Relaxed structures: Ta3Nb3C2N4

One point defect at a time was put into Ta3Nb3C2N4: C vacancy (next to 2 Nb and 4 Ta); N vacancy (site 3 of 4); Ta vacancy (next to 1 C and 5 N). The perfect cell has 36 atoms. Its lattice was held, and the atoms relaxed.

Ta3Nb3C2N4 (Cm), relaxed in PBEsol:
{"group": "Cm", "cell": {"a": 12.091, "b": 2.997, "c": 7.517, "beta": 111.1}, "sites": [["C", "2a", 0.1674, 0.5, 0.3357], ["C", "2a", 0.3348, 0.5, 0.1678], ["N", "2a", 0.1669, 0, 0.832], ["N", "2a", 0.3347, 0, 0.6695], ["N", "2a", 0.4976, 0.5, 0.9945], ["N", "2a", 0.4984, 0, 0.5], ["Nb", "2a", 0.0288, 0.5, 0.805], ["Nb", "2a", 0.1399, 0, 0.5246], ["Nb", "2a", 0.1943, 0, 0.1398], ["Ta", "2a", 0.3046, 0.5, 0.8635], ["Ta", "2a", 0.3609, 0.5, 0.4727], ["Ta", "2a", 0.4716, 0, 0.1948]]}

A neutral C vacancy (next to 2 Nb and 4 Ta) in Ta3Nb3C2N4 (Cm), 36-atom cell, relaxed in PBEsol:
35
Lattice="2.7915 0 -6.9792 -6.0448 4.4953 -0.0739 6.0448 4.4953 0.0739" pbc="T T T"
N 2.848 2.997 -6.961
N -3.235 4.499 -7.021
N 2.809 5.99 -6.947
Ta -1.272 4.509 -6.082
Ta 4.797 2.997 -5.965
Ta 4.772 5.98 -6.008
N 0.302 2.997 -5.829
N 0.311 5.988 -5.82
N 6.356 4.501 -5.746
Nb 1.906 1.499 -5.633
Nb 1.906 4.495 -5.633
Nb 1.896 7.492 -5.627
N 3.867 1.508 -4.651
N 3.867 4.486 -4.651
N 3.869 7.492 -4.644
Nb -0.217 2.997 -3.666
Nb -0.233 5.999 -3.68
Nb 5.812 4.49 -3.606
N 1.408 1.495 -3.502
N 1.408 4.499 -3.502
N 1.418 7.492 -3.486
Ta 2.98 2.997 -3.315
Ta -3.043 4.508 -3.341
Ta 3.002 5.981 -3.268
C -1.08 4.504 -2.352
C 4.898 2.997 -2.27
C 4.965 5.985 -2.278
Ta 0.882 1.504 -1.371
Ta 0.882 4.489 -1.371
Ta 0.877 7.492 -1.36
C -3.581 4.495 -1.223
C 2.464 5.994 -1.149
Nb -1.961 2.997 -1.002
Nb -1.957 5.969 -0.992
Nb 4.088 4.52 -0.918

A neutral N vacancy (site 3 of 4) in Ta3Nb3C2N4 (Cm), 36-atom cell, relaxed in PBEsol:
35
Lattice="2.7915 0 -6.9792 -6.0448 4.4953 -0.0739 6.0448 4.4953 0.0739" pbc="T T T"
N 2.765 0 -6.915
N 2.803 3 -6.948
N 2.803 5.991 -6.948
Ta -1.289 4.495 -6.067
Ta 4.776 2.966 -6.013
Ta 4.776 6.024 -6.013
N 0.302 3.022 -5.834
N 0.302 5.968 -5.834
Nb 1.878 1.53 -5.595
Nb 1.915 4.495 -5.627
Nb 1.878 7.46 -5.595
N 3.903 4.495 -4.67
N 3.865 1.494 -4.642
N 3.865 7.496 -4.642
Nb -0.225 2.986 -3.687
Nb -0.225 6.004 -3.687
Nb 5.846 4.495 -3.636
N 1.42 1.51 -3.477
N 1.419 4.495 -3.491
N 1.42 7.48 -3.477
Ta -3.053 4.495 -3.355
Ta 3.01 3 -3.281
Ta 3.01 5.991 -3.281
C -1.085 4.495 -2.367
C 4.963 3.002 -2.299
C 4.963 5.989 -2.299
Ta 0.879 1.495 -1.351
Ta 0.879 7.495 -1.351
Ta 0.899 4.495 -1.348
C 2.465 2.991 -1.154
C -3.583 4.495 -1.218
C 2.465 6 -1.154
Nb -1.96 2.988 -1.001
Nb -1.96 6.002 -1.001
Nb 4.087 4.495 -0.932

A neutral Ta vacancy (next to 1 C and 5 N) in Ta3Nb3C2N4 (Cm), 36-atom cell, relaxed in PBEsol:
35
Lattice="2.7915 0 -6.9792 -6.0448 4.4953 -0.0739 6.0448 4.4953 0.0739" pbc="T T T"
N -3.235 4.485 -7.017
N 2.809 6.004 -6.943
Ta -1.243 4.514 -6.034
Ta 4.802 5.975 -5.96
N 0.321 2.997 -5.828
N 0.372 5.89 -5.795
Nb 1.982 1.52 -5.653
Nb 1.982 4.474 -5.653
N 6.417 4.599 -5.721
Nb 1.835 7.492 -5.625
N -2.176 5.912 -4.676
N 3.855 7.492 -4.659
N 3.869 4.577 -4.602
Nb -0.224 2.997 -3.676
Nb -0.272 5.972 -3.707
Nb 5.773 4.517 -3.633
N 1.427 1.506 -3.508
N 1.427 4.488 -3.508
N 1.377 7.492 -3.493
Ta 3.053 2.997 -3.357
Ta -3.063 4.477 -3.345
Ta 2.982 6.012 -3.271
C -1.088 4.514 -2.355
C 4.953 2.997 -2.288
C 4.957 5.975 -2.281
Ta 0.897 1.556 -1.36
Ta 0.897 4.438 -1.36
Ta 0.878 7.492 -1.344
C 2.464 2.997 -1.217
C -3.602 4.511 -1.2
C 2.443 5.978 -1.127
Nb -1.975 2.997 -1.013
Nb -2.011 6.017 -0.964
Nb 4.034 4.472 -0.89
N -0.049 2.997 -0.052
